Tetragonal Ca3Ga from first principles

Ca3Ga was modelled from Sr3Al (P4/mmm) by replacing Al by Ga, then replacing Sr by Ca.

PBEsol: plane-wave DFT (Quantum ESPRESSO), gave the structure
HSE06: hybrid DFT (our DFT code), relaxed for itself
PET-OMat-S: machine-learned potential, relaxed for itself
r2SCAN: meta-GGA DFT (our DFT code), relaxed for itself

Computing times, on virtual CPUs of a shared AMD EPYC server
Method | k-points | One run
PBEsol (Quantum ESPRESSO) | 9×9×4 | not given
r2SCAN (our DFT code) | 9×9×4 | 15 s on 1 CPU
MS-B86bl (VASP) | 9×9×4 | not given
HSE06 (our DFT code) | 7×7×3 | 31 s on 2 CPUs
PET-OMat-S | n/a | under 1 s on 1 CPU
One run is the wall time to compute the 4-atom cell from scratch, at fixed geometry with those k-points, plus any analysis of its bands, orbitals and charges, which differs between methods.

The Fermi velocity is from interpolated bands, which at times puts it 10 to 20% too low. HSE06 tends to make a metal's bands too wide and its moments too large, so a GGA is often nearer to measurement. The density of states is a broadened average over interpolated bands, and can be 20% or more from the value at the Fermi level itself.

Formation energy (eV/atom): PBEsol gives −0.237, HSE06 gives −0.226, PET-OMat-S gives −0.240, r2SCAN gives −0.256
Volume per atom (Å³): PBEsol gives 31.73, HSE06 gives 33.77, PET-OMat-S gives 33.35, r2SCAN gives 33.23
Bulk modulus (GPa): HSE06 gives 24, PET-OMat-S gives 24, r2SCAN gives 25
Density of states at E_F (states/eV per atom): PBEsol gives 0.84, HSE06 gives 0.53, r2SCAN gives 0.74
Shear modulus (GPa): PET-OMat-S gives 15, r2SCAN gives 17
Debye temperature from elasticity (K): PET-OMat-S gives 262, r2SCAN gives 277
Highest phonon at Γ (cm⁻¹): HSE06 gives 170, PET-OMat-S gives 159, r2SCAN gives 166
Mean Fermi velocity (10⁵ m/s): PBEsol gives 3.9, HSE06 gives 4.3, r2SCAN gives 4.5

It has no band gap in PBEsol, and the states at the Fermi level are mainly Ca d and Ga p. It has none in HSE06 either.

At 0 K, PBEsol in the program VASP finds no imaginary vibration at the zone centre.

{"space_group": "P4/mmm (No. 123)", "abc_angstrom": [3.682, 3.682, 9.359], "angles": [90, 90, 90], "sites": [["Ga", "1b", 0, 0, 0.5], ["Ca", "1a", 0, 0, 0], ["Ca", "2h", 0.5, 0.5, 0.3134]]}